Relaxed structures: Co3AgCu3

Films of Co3AgCu3 with (11-20) faces were cut to different thicknesses. Each has the bulk's composition, and bare surfaces. The in-plane lattice was held at the bulk's, and all atoms relaxed.

Co3AgCu3 (R3m), spin-polarized, relaxed in PBEsol:
{"group": "R3m", "cell": {"a": 2.559, "c": 43.666}, "sites": [["Ag", "3a", 0, 0, 0.8576], ["Co", "3a", 0, 0, 0.0008], ["Co", "3a", 0, 0, 0.2901], ["Co", "3a", 0, 0, 0.7115], ["Cu", "3a", 0, 0, 0.138], ["Cu", "3a", 0, 0, 0.4249], ["Cu", "3a", 0, 0, 0.577]]}

The (11-20) surface of Co3AgCu3 (R3m), 3.8 Å film, spin-polarized, relaxed in r2SCAN:
21
Lattice="14.8031 0.0071 0 -0.4506 4.44 0 0 0 15.5585" pbc="T T F"
Ag 8.28 1.546 6.231
Cu 10.747 0.182 6.575
Cu 5.888 2.951 6.572
Cu 3.703 4.224 6.588
Co 1.929 1.018 6.684
Co -0.17 2.283 6.687
Co 12.468 3.354 6.685
Co 0.007 0.078 7.779
Cu 6.157 0.739 7.779
Co 12.692 1.194 7.779
Cu 3.966 2.006 7.779
Cu 10.406 2.358 7.779
Co 1.718 3.199 7.779
Ag 8.086 3.775 7.779
Co 1.929 1.018 8.874
Co -0.17 2.283 8.871
Co 12.468 3.354 8.874
Cu 10.747 0.182 8.984
Cu 5.888 2.951 8.987
Cu 3.703 4.224 8.971
Ag 8.28 1.546 9.327

The (11-20) surface of Co3AgCu3 (R3m), 3.8 Å film, spin-polarized, relaxed in PBEsol:
21
Lattice="14.63 0 0 -0.4474 4.4088 0 0 0 15.5585" pbc="T T F"
Ag 8.199 1.575 6.259
Cu 10.63 0.256 6.573
Cu 5.831 2.915 6.579
Cu 3.643 4.149 6.593
Co 1.903 0.985 6.697
Co -0.198 2.185 6.676
Co 12.316 3.368 6.698
Cu 6.089 0.718 7.779
Co 12.561 1.226 7.779
Cu 3.911 1.954 7.779
Cu 10.289 2.415 7.779
Co 1.675 3.141 7.779
Ag 8.003 3.79 7.779
Co -0.428 4.387 7.779
Co 1.903 0.985 8.861
Co -0.198 2.185 8.883
Co 12.316 3.368 8.86
Cu 10.63 0.256 8.986
Cu 5.831 2.915 8.98
Cu 3.643 4.149 8.966
Ag 8.199 1.575 9.299

The (11-20) surface of Co3AgCu3 (R3m), 5.1 Å film, spin-polarized, relaxed in r2SCAN:
28
Lattice="14.8031 0.0071 0 -0.4506 4.44 0 0 0 16.8378" pbc="T T F"
Ag 8.28 1.574 6.141
Cu 10.746 0.229 6.616
Cu 5.878 2.934 6.606
Cu 3.719 4.208 6.638
Co 1.959 0.983 6.813
Co -0.208 2.212 6.78
Co 12.475 3.391 6.772
Ag 8.075 3.799 7.625
Cu 6.166 0.734 7.703
Co 12.684 1.194 7.737
Cu 3.97 2.002 7.738
Cu 10.416 2.409 7.698
Co 1.711 3.217 7.719
Co 0.019 0.017 7.755
Cu 10.641 0.189 9.14
Co 1.936 0.997 9.119
Co -0.206 2.237 9.082
Cu 5.941 2.954 9.135
Co 12.459 3.414 9.1
Cu 3.745 4.222 9.099
Ag 8.3 1.579 9.213
Co 1.734 3.203 10.025
Co 12.7 1.171 10.065
Co -0.433 4.432 10.058
Cu 6.103 0.714 10.232
Cu 3.944 1.988 10.2
Cu 10.521 2.449 10.222
Ag 8.054 3.794 10.697

The (11-20) surface of Co3AgCu3 (R3m), 5.1 Å film, spin-polarized, relaxed in PBEsol:
28
Lattice="14.63 0 0 -0.4474 4.4088 0 0 0 16.8378" pbc="T T F"
Ag 8.197 1.556 6.166
Cu 10.639 0.206 6.606
Cu 5.806 2.926 6.598
Cu 3.642 4.196 6.643
Co 1.904 1.014 6.791
Co -0.201 2.184 6.79
Co 12.333 3.35 6.787
Ag 7.988 3.763 7.636
Cu 6.095 0.739 7.705
Cu 3.908 2.005 7.74
Cu 10.306 2.366 7.708
Co -0.421 4.39 7.734
Co 12.543 1.165 7.758
Co 1.684 3.205 7.751
Cu 10.529 0.161 9.13
Co 1.908 1.001 9.087
Co -0.198 2.186 9.104
Cu 5.872 2.943 9.133
Co 12.319 3.369 9.08
Cu 3.684 4.21 9.097
Ag 8.212 1.559 9.202
Co 1.68 3.218 10.047
Co -0.424 4.389 10.048
Co 12.557 1.146 10.051
Cu 6.03 0.722 10.24
Cu 3.866 1.992 10.194
Cu 10.416 2.411 10.231
Ag 7.973 3.761 10.671

The (11-20) surface of Co3AgCu3 (R3m), 6.4 Å film, spin-polarized, relaxed in r2SCAN:
35
Lattice="14.8031 0.0071 0 -0.4506 4.44 0 0 0 18.117" pbc="T T F"
Ag 8.293 1.583 6.07
Cu 10.779 0.302 6.59
Cu 5.849 2.896 6.592
Cu 3.689 4.167 6.64
Co 1.921 0.956 6.769
Co -0.19 2.204 6.777
Co 12.494 3.447 6.764
Ag 8.085 3.807 7.544
Cu 6.139 0.701 7.729
Cu 10.445 2.465 7.732
Co 12.712 1.222 7.809
Cu 3.945 1.969 7.773
Co 1.704 3.198 7.814
Co -0.424 4.422 7.829
Cu 10.699 0.231 9.059
Co 1.942 1.02 9.059
Ag 8.294 1.581 9.059
Co -0.197 2.204 9.059
Cu 5.914 2.932 9.059
Co 12.45 3.387 9.059
Cu 3.726 4.212 9.059
Co 12.712 1.222 10.308
Cu 3.945 1.969 10.344
Co 1.704 3.198 10.303
Co -0.424 4.422 10.288
Cu 6.139 0.701 10.388
Cu 10.445 2.465 10.385
Ag 8.085 3.807 10.573
Co 1.921 0.956 11.348
Co -0.19 2.204 11.34
Co 12.494 3.447 11.353
Cu 10.779 0.302 11.527
Cu 5.849 2.896 11.525
Cu 3.689 4.167 11.477
Ag 8.293 1.583 12.047

The (11-20) surface of Co3AgCu3 (R3m), 6.4 Å film, spin-polarized, relaxed in PBEsol:
35
Lattice="14.63 0 0 -0.4474 4.4088 0 0 0 18.117" pbc="T T F"
Ag 8.211 1.57 6.109
Cu 10.68 0.285 6.589
Cu 5.784 2.878 6.595
Cu 3.611 4.135 6.642
Co 1.889 0.968 6.791
Co -0.194 2.19 6.766
Co 12.349 3.404 6.787
Ag 8.003 3.779 7.563
Cu 6.067 0.689 7.729
Cu 10.327 2.431 7.738
Co 12.571 1.222 7.823
Cu 3.889 1.954 7.78
Co 1.667 3.164 7.822
Co -0.424 4.393 7.815
Cu 10.575 0.225 9.059
Co 1.916 0.997 9.059
Ag 8.193 1.566 9.059
Co -0.197 2.191 9.059
Cu 5.855 2.908 9.059
Co 12.301 3.378 9.059
Cu 3.671 4.17 9.059
Co 12.571 1.222 10.294
Cu 3.889 1.954 10.337
Co 1.667 3.164 10.295
Co -0.424 4.393 10.302
Cu 6.067 0.689 10.388
Cu 10.327 2.431 10.379
Ag 8.003 3.779 10.554
Co 1.889 0.968 11.326
Co 12.349 3.404 11.33
Co -0.194 2.19 11.351
Cu 10.68 0.285 11.528
Cu 5.784 2.878 11.522
Cu 3.611 4.135 11.475
Ag 8.211 1.57 12.008
